Relaxed structures: CaPd6Bi

In CaPd6Bi, every Ca atom was replaced by Sr or Eu. Each began in the structure of CaPd6Bi, and the atoms and the lattice relaxed within its symmetry.

CaPd6Bi (Cmmm), relaxed in PBEsol:
{"group": "Cmmm", "cell": {"a": 5.736, "b": 17.259, "c": 8.051}, "sites": [["Bi", "2a", 0, 0, 0], ["Bi", "4j", 0, 0.3371, 0.5], ["Ca", "2d", 0, 0, 0.5], ["Ca", "4i", 0, 0.3317, 0], ["Pd", "2b", 0, 0.5, 0], ["Pd", "2c", 0, 0.5, 0.5], ["Pd", "4i", 0, 0.1668, 0], ["Pd", "4j", 0, 0.1655, 0.5], ["Pd", "8m", 0.25, 0.25, 0.2567], ["Pd", "16r", 0.2499, 0.4169, 0.2488]]}

SrPd6Bi (Cmmm), held on the lattice of CaPd6Bi, relaxed in PBEsol:
{"group": "Cmmm", "cell": {"a": 5.736, "b": 17.259, "c": 8.051}, "sites": [["Bi", "2a", 0, 0, 0], ["Bi", "4j", 0, 0.3385, 0.5], ["Pd", "2b", 0, 0.5, 0], ["Pd", "2c", 0, 0.5, 0.5], ["Pd", "4i", 0, 0.1644, 0], ["Pd", "4j", 0, 0.166, 0.5], ["Pd", "8m", 0.25, 0.25, 0.2649], ["Pd", "16r", 0.2494, 0.417, 0.2486], ["Sr", "2d", 0, 0, 0.5], ["Sr", "4i", 0, 0.3304, 0]]}
